Relaxed structures: MgCd3Te4

In MgCd3Te4, one Cd atom in 12 (site 1 of 2) was replaced by Zn, Ga or In. All runs used one cell of 32 atoms, in which the atoms and the lattice relaxed.

MgCd3Te4 (I-42m), relaxed in r2SCAN+rVV10:
{"group": "I-42m", "cell": {"a": 6.526, "c": 12.895}, "sites": [["Cd", "2b", 0, 0, 0.5], ["Cd", "4d", 0, 0.5, 0.25], ["Mg", "2a", 0, 0, 0], ["Te", "8i", 0.2472, 0.2472, 0.8764]]}

Zn substituting for Cd (site 1 of 2) in MgCd3Te4 (I-42m), 1 in 12, relaxed in r2SCAN:
{"group": "I-4m2", "cell": {"a": 9.239, "c": 25.841}, "sites": [["Cd", "2b", 0, 0, 0.5], ["Cd", "2c", 0, 0.5, 0.25], ["Cd", "2d", 0, 0.5, 0.75], ["Cd", "16j", 0.2462, 0.2468, 0.8763], ["Mg", "4e", 0, 0, 0.2527], ["Mg", "4f", 0, 0.5, 0.5002], ["Te", "8i", 0, 0.2409, 0.9422], ["Te", "8i", 0, 0.2449, 0.189], ["Te", "8i", 0, 0.2502, 0.6861], ["Te", "8i", 0, 0.2534, 0.4381], ["Zn", "2a", 0, 0, 0]]}

Zn substituting for Cd (site 1 of 2) in MgCd3Te4 (I-42m), 1 in 12, relaxed in PBEsol:
{"group": "I-4m2", "cell": {"a": 9.174, "c": 25.53}, "sites": [["Cd", "2b", 0, 0, 0.5], ["Cd", "2c", 0, 0.5, 0.25], ["Cd", "2d", 0, 0.5, 0.75], ["Cd", "16j", 0.2463, 0.2468, 0.8763], ["Mg", "4e", 0, 0, 0.2528], ["Mg", "4f", 0, 0.5, 0.5003], ["Te", "8i", 0, 0.2397, 0.9419], ["Te", "8i", 0, 0.2461, 0.1888], ["Te", "8i", 0, 0.2516, 0.6858], ["Te", "8i", 0, 0.2521, 0.4379], ["Zn", "2a", 0, 0, 0]]}

Zn substituting for Cd (site 1 of 2) in MgCd3Te4 (I-42m), 1 in 12, relaxed in r2SCAN+rVV10:
{"group": "I-4m2", "cell": {"a": 9.193, "c": 25.662}, "sites": [["Cd", "2b", 0, 0, 0.5], ["Cd", "2c", 0, 0.5, 0.25], ["Cd", "2d", 0, 0.5, 0.75], ["Cd", "16j", 0.2461, 0.2466, 0.8763], ["Mg", "4e", 0, 0, 0.2529], ["Mg", "4f", 0, 0.5, 0.5003], ["Te", "8i", 0, 0.2407, 0.9423], ["Te", "8i", 0, 0.2447, 0.1891], ["Te", "8i", 0, 0.2505, 0.686], ["Te", "8i", 0, 0.2534, 0.4381], ["Zn", "2a", 0, 0, 0]]}

Ga substituting for Cd (site 1 of 2) in MgCd3Te4 (I-42m), 1 in 12, spin-polarized, relaxed in r2SCAN:
{"group": "I-4m2", "cell": {"a": 9.278, "c": 25.95}, "sites": [["Cd", "2b", 0, 0, 0.5], ["Cd", "2c", 0, 0.5, 0.25], ["Cd", "2d", 0, 0.5, 0.75], ["Cd", "16j", 0.2496, 0.2501, 0.8752], ["Ga", "2a", 0, 0, 0], ["Mg", "4e", 0, 0, 0.2501], ["Mg", "4f", 0, 0.5, 0.0003], ["Te", "8i", 0, 0.247, 0.1881], ["Te", "8i", 0, 0.2474, 0.6881], ["Te", "8i", 0, 0.2508, 0.9394], ["Te", "8i", 0, 0.2527, 0.4382]]}

Ga substituting for Cd (site 1 of 2) in MgCd3Te4 (I-42m), 1 in 12, spin-polarized, relaxed in PBEsol:
{"group": "I-4m2", "cell": {"a": 9.213, "c": 25.649}, "sites": [["Cd", "2b", 0, 0, 0.5], ["Cd", "2c", 0, 0.5, 0.25], ["Cd", "2d", 0, 0.5, 0.75], ["Cd", "16j", 0.2496, 0.2497, 0.1248], ["Ga", "2a", 0, 0, 0], ["Mg", "4e", 0, 0, 0.2504], ["Mg", "4f", 0, 0.5, 0.0002], ["Te", "8i", 0, 0.2481, 0.188], ["Te", "8i", 0, 0.2486, 0.9392], ["Te", "8i", 0, 0.249, 0.6876], ["Te", "8i", 0, 0.2515, 0.438]]}

Ga substituting for Cd (site 1 of 2) in MgCd3Te4 (I-42m), 1 in 12, spin-polarized, relaxed in r2SCAN+rVV10:
{"group": "I-4m2", "cell": {"a": 9.232, "c": 25.765}, "sites": [["Cd", "2b", 0, 0, 0.5], ["Cd", "2c", 0, 0.5, 0.25], ["Cd", "2d", 0, 0.5, 0.75], ["Cd", "16j", 0.2494, 0.25, 0.8752], ["Ga", "2a", 0, 0, 0], ["Mg", "4e", 0, 0, 0.2502], ["Mg", "4f", 0, 0.5, 0.0003], ["Te", "8i", 0, 0.247, 0.1881], ["Te", "8i", 0, 0.2475, 0.688], ["Te", "8i", 0, 0.2503, 0.9395], ["Te", "8i", 0, 0.2526, 0.4382]]}

In substituting for Cd (site 1 of 2) in MgCd3Te4 (I-42m), 1 in 12, spin-polarized, relaxed in r2SCAN:
{"group": "I-4m2", "cell": {"a": 9.311, "c": 26.074}, "sites": [["Cd", "2b", 0, 0, 0.5], ["Cd", "2c", 0, 0.5, 0.25], ["Cd", "2d", 0, 0.5, 0.75], ["Cd", "16j", 0.2471, 0.2471, 0.3739], ["In", "2a", 0, 0, 0], ["Mg", "4e", 0, 0, 0.2477], ["Mg", "4f", 0, 0.5, 0.0005], ["Te", "8i", 0, 0.2446, 0.69], ["Te", "8i", 0, 0.249, 0.1874], ["Te", "8i", 0, 0.2521, 0.4382], ["Te", "8i", 0, 0.2622, 0.9355]]}

In substituting for Cd (site 1 of 2) in MgCd3Te4 (I-42m), 1 in 12, spin-polarized, relaxed in PBEsol:
{"group": "I-4m2", "cell": {"a": 9.242, "c": 25.787}, "sites": [["Cd", "2b", 0, 0, 0.5], ["Cd", "2c", 0, 0.5, 0.25], ["Cd", "2d", 0, 0.5, 0.75], ["Cd", "16j", 0.2469, 0.2476, 0.3739], ["In", "2a", 0, 0, 0], ["Mg", "4e", 0, 0, 0.2479], ["Mg", "4f", 0, 0.5, 0.0008], ["Te", "8i", 0, 0.2463, 0.6896], ["Te", "8i", 0, 0.2502, 0.1873], ["Te", "8i", 0, 0.2507, 0.438], ["Te", "8i", 0, 0.2602, 0.9354]]}

In substituting for Cd (site 1 of 2) in MgCd3Te4 (I-42m), 1 in 12, spin-polarized, relaxed in r2SCAN+rVV10:
{"group": "I-4m2", "cell": {"a": 9.264, "c": 25.895}, "sites": [["Cd", "2b", 0, 0, 0.5], ["Cd", "2c", 0, 0.5, 0.25], ["Cd", "2d", 0, 0.5, 0.75], ["Cd", "16j", 0.247, 0.247, 0.6261], ["In", "2a", 0, 0, 0], ["Mg", "4e", 0, 0, 0.2475], ["Mg", "4f", 0, 0.5, 0.0007], ["Te", "8i", 0, 0.2445, 0.6901], ["Te", "8i", 0, 0.2492, 0.1873], ["Te", "8i", 0, 0.252, 0.4382], ["Te", "8i", 0, 0.2621, 0.9355]]}
